Relaxed structures: LuBiO3

Hydrostatic pressure was applied to LuBiO3. The atoms and the lattice relaxed at each pressure.

LuBiO3 (R-3), relaxed in r2SCAN (our DFT code):
{"group": "R-3", "cell": {"a": 5.924, "c": 14.683}, "sites": [["Bi", "6c", 0, 0, 0.3591], ["Lu", "6c", 0, 0, 0.1412], ["O", "18f", 0.039, 0.4183, 0.4145]]}

LuBiO3 (R-3), relaxed in optB88-vdW (SIESTA):
{"group": "R-3", "cell": {"a": 5.939, "c": 15.23}, "sites": [["Bi", "6c", 0, 0, 0.3619], ["Lu", "6c", 0, 0, 0.1441], ["O", "18f", 0.0328, 0.2988, 0.7517]]}

LuBiO3 (R-3), at 2 GPa, relaxed in r2SCAN (our DFT code):
{"group": "R-3", "cell": {"a": 5.903, "c": 14.466}, "sites": [["Bi", "6c", 0, 0, 0.3618], ["Lu", "6c", 0, 0, 0.1407], ["O", "18f", 0.0395, 0.4182, 0.4138]]}

LuBiO3 (R-3), at 2 GPa, relaxed in PBEsol (our DFT code):
{"group": "R-3", "cell": {"a": 5.869, "c": 14.493}, "sites": [["Bi", "6c", 0, 0, 0.3628], ["Lu", "6c", 0, 0, 0.1415], ["O", "18f", 0.0384, 0.4133, 0.4149]]}

LuBiO3 (R-3), at 2 GPa, relaxed in optB88-vdW (SIESTA):
{"group": "R-3", "cell": {"a": 5.927, "c": 14.989}, "sites": [["Bi", "6c", 0, 0, 0.3635], ["Lu", "6c", 0, 0, 0.1432], ["O", "18f", 0.0347, 0.7368, 0.7509]]}

LuBiO3 (R-3), at 4 GPa, relaxed in r2SCAN (our DFT code):
{"group": "R-3", "cell": {"a": 5.886, "c": 14.268}, "sites": [["Bi", "6c", 0, 0, 0.3641], ["Lu", "6c", 0, 0, 0.1402], ["O", "18f", 0.04, 0.6215, 0.4132]]}

LuBiO3 (R-3), at 4 GPa, relaxed in PBEsol (our DFT code):
{"group": "R-3", "cell": {"a": 5.855, "c": 14.265}, "sites": [["Bi", "6c", 0, 0, 0.3653], ["Lu", "6c", 0, 0, 0.1408], ["O", "18f", 0.0391, 0.6245, 0.4141]]}

LuBiO3 (R-3), at 4 GPa, relaxed in optB88-vdW (SIESTA):
{"group": "R-3", "cell": {"a": 5.916, "c": 14.747}, "sites": [["Bi", "6c", 0, 0, 0.3655], ["Lu", "6c", 0, 0, 0.1424], ["O", "18f", 0.0362, 0.4062, 0.4166]]}

LuBiO3 (R-3), at 6 GPa, relaxed in r2SCAN (our DFT code):
{"group": "R-3", "cell": {"a": 5.869, "c": 14.09}, "sites": [["Bi", "6c", 0, 0, 0.3662], ["Lu", "6c", 0, 0, 0.1397], ["O", "18f", 0.0405, 0.6216, 0.4127]]}

LuBiO3 (R-3), at 6 GPa, relaxed in PBEsol (our DFT code):
{"group": "R-3", "cell": {"a": 5.841, "c": 14.062}, "sites": [["Bi", "6c", 0, 0, 0.3675], ["Lu", "6c", 0, 0, 0.1401], ["O", "18f", 0.0398, 0.624, 0.4134]]}

LuBiO3 (R-3), at 6 GPa, relaxed in optB88-vdW (SIESTA):
{"group": "R-3", "cell": {"a": 5.907, "c": 14.496}, "sites": [["Bi", "6c", 0, 0, 0.3676], ["Lu", "6c", 0, 0, 0.1414], ["O", "18f", 0.0372, 0.6283, 0.4157]]}

LuBiO3 (R-3), at 8 GPa, relaxed in r2SCAN (our DFT code):
{"group": "R-3", "cell": {"a": 5.853, "c": 13.934}, "sites": [["Bi", "6c", 0, 0, 0.368], ["Lu", "6c", 0, 0, 0.1392], ["O", "18f", 0.0409, 0.6217, 0.4122]]}

LuBiO3 (R-3), at 8 GPa, relaxed in PBEsol (our DFT code):
{"group": "R-3", "cell": {"a": 5.826, "c": 13.892}, "sites": [["Bi", "6c", 0, 0, 0.3693], ["Lu", "6c", 0, 0, 0.1395], ["O", "18f", 0.0404, 0.6236, 0.4127]]}

LuBiO3 (R-3), at 8 GPa, relaxed in optB88-vdW (SIESTA):
{"group": "R-3", "cell": {"a": 5.897, "c": 14.271}, "sites": [["Bi", "6c", 0, 0, 0.3696], ["Lu", "6c", 0, 0, 0.1405], ["O", "18f", 0.038, 0.627, 0.4148]]}
